Relaxed structures: Cu2InGaO4

In Cu2InGaO4, every In atom was replaced by Al or Sc. Each began in the structure of Cu2InGaO4, and the atoms and the lattice relaxed within its symmetry.

Cu2ScGaO4 (P-3m1), relaxed in PBEsol (ABINIT):
{"group": "P-3m1", "cell": {"a": 3.087, "c": 11.358}, "sites": [["Cu", "2d", "1/3", "2/3", 0.2469], ["Ga", "1a", 0, 0, 0], ["O", "2d", "1/3", "2/3", 0.0853], ["O", "2d", "1/3", "2/3", 0.4067], ["Sc", "1b", 0, 0, 0.5]]}
